Fe15GaGe4 (P4/mmm)

The starting structure is a calculated one from the Alexandria database (agm006023081).

How was it computed?
We optimised the atoms and lattice with plane-wave r2SCAN in our DFT code, keeping the symmetry. We then ran v2-sregTM (VASP) on the result. For comparison we relaxed it with PBEsol (our DFT code) and the machine-learned potential SevenNet-l3i5.

Computing times, on virtual CPUs of a shared AMD EPYC server
Method | k-points | One run
r2SCAN (our DFT code) | 10×10×2 | 97 s on 8 CPUs
r2SCAN (VASP) | 10×10×2 | not given
PBEsol (our DFT code) | 10×10×2 | 82 s on 4 CPUs
r2SCAN+rVV10 (our DFT code) | 10×10×2 | 76 s on 4 CPUs
v2-sregTM (VASP) | 10×10×2 | not given
HSE06 (our DFT code) | 10×10×2 | 2.2 min on 16 CPUs
SevenNet-l3i5 | n/a | under 1 s on 1 CPU
One run is the wall time to compute the 20-atom cell from scratch, at fixed geometry with those k-points, plus any analysis of its bands, orbitals and charges, which differs between methods.

r2SCAN tends to overstate a metal's moments. v2-sregTM is a simplified and regularised form of Tao and Mo's meta-GGA. The density of states is a broadened average over interpolated bands, and can be 20% or more from the value at the Fermi level itself. The spins were started parallel, and another order may lie lower.

Where are the atoms?
The crystal is tetragonal, P4/mmm (No. 123), with a = 3.658 Å, c = 18.289 Å. Its sites are Fe 1a (0, 0, 0), 2e (0, 1/2, 1/2), 2g (0, 0, 0.1995), 2g (0, 0, 0.3993), 4i (0, 1/2, 0.0996), 4i (0, 1/2, 0.2992); Ga 1c (1/2, 1/2, 0); Ge 2h (1/2, 1/2, 0.1992), 2h (1/2, 1/2, 0.3997).

What is known of its stability?
At 0 K, PBEsol finds no imaginary vibration at the zone centre.

What does the calculation predict?
Property | r2SCAN | PBEsol | SevenNet-l3i5 | v2-sregTM
Formation energy (eV/atom) | −0.086 | −0.134 | −0.185 | n/a
Bulk modulus (GPa) | n/a | 209 | 169 | n/a
Density of states within 0.4 eV of E_F (states/eV per atom) | 0.47 | 0.82 | n/a | 0.64
Shear modulus (GPa) | n/a | 79 | 45 | n/a